Magnetic moments of ScCrWO6 (P321)

The starting structure is that of Sc2TeO6 (P321), with the Sc on one of its sites replaced by Cr, and Te replaced by W.

Method
VASP relaxed the atoms and the lattice in PBE+U, with PBE PAW potentials (O, Sc_sv, Cr_pv, W_sv), a 520 eV cutoff, Gaussian smearing of 0.05 eV, U = 3.7 eV on Cr d, U = 6.2 eV on W d and 3×3×5 k-points along the computed cell's own vectors. r2SCAN was run once at that geometry, with no U, from the same starting spins. Its potential for Cr has the 3p shell in the core. The spins are collinear and spin–orbit coupling is left out, so no moment has an orbital part. An atom's moment is the part within a sphere round it, so the atoms' moments needn't add up to the cell's. In a test, such moments on V to Ni lay typically 0.2 to 0.4 μB from measured ordered moments. In a test, a search of spin orders like the one below ended with antiparallel spins for three in four known antiferromagnets, and with parallel ones for seven in eight ferromagnets.

Computing times, on virtual CPUs of a shared Intel Xeon server
Method | k-points | Work | Runs | Total CPU time
PBE+U (VASP) | 3×3×5 | 1 cell of 27 atoms, relaxed | 3 | 65 min
r2SCAN (VASP) | 3×3×5 | 1 cell of 27 atoms, fixed geometry | 1 | 51 min
A total includes any relaxation, mostly from another method's geometry, and further runs for band edges, spin states, other properties or references, whose cells and meshes can differ.

The PBE+U formation energy is against the pure elements, each relaxed by the same method but with no U on Cr or W. It includes the fitted corrections of Wang et al. (2021) that the Materials Project uses: −0.687 eV for each O, −1.999 eV for each Cr and −4.438 eV for each W. In a test on known compounds, such values lay typically 0.05 eV per atom from measured enthalpies, and over 0.18 in one case of ten. It doesn't show whether the crystal is stable against other compounds.

Results
Property | Method and value
Net spin moment of the 27-atom cell | PBE+U gives 9.00 μB, r2SCAN gives 9.00 μB
Formation energy | PBE+U gives −2.723 eV/atom
Volume | PBE+U gives 11.49 Å³ per atom

In PBE+U the state given has parallel spins, and a gap at the computed k-points. Its spins started with sizes of 4 μB on Cr and 0.6 μB on W. The crystal was first relaxed from a start with parallel spins, and one other pattern of signs was then tried at that geometry. The first state is the one given. The other had antiparallel spins that don't cancel, with a net moment of 3.00 μB for this cell, and lay within 1 meV per atom of Cr of it, above or below. So small a difference leaves the true order open. The relaxation kept the symmetry of the atoms and their starting spins. Any distortions of under 0.02 Å were then averaged out.

Structure
The crystal is trigonal, P321 (No. 150), with a = 8.788 Å, c = 4.638 Å. These and the sites are of the conventional cell, and the computed one has 27 atoms.

Element | Site | Position | Spin moment in PBE+U (μB) | Spin moment in r2SCAN (μB)
O | 6g | 0.2140, 0.1253, 0.2253 | −0.02 | −0.01
O | 6g | 0.5470, 0.1203, 0.2613 | −0.01 | 0.00
O | 6g | 0.2377, 0.4542, 0.2703 | −0.02 | −0.01
Sc | 3f | 0, 0.3044, 1/2 | 0.01 | 0.02
Cr | 3e | 0, 0.6434, 0 | 2.94 | 2.88
W | 1a | 0, 0, 0 | 0.04 | 0.06
W | 2d | 2/3, 1/3, 0.4932 | 0.05 | 0.06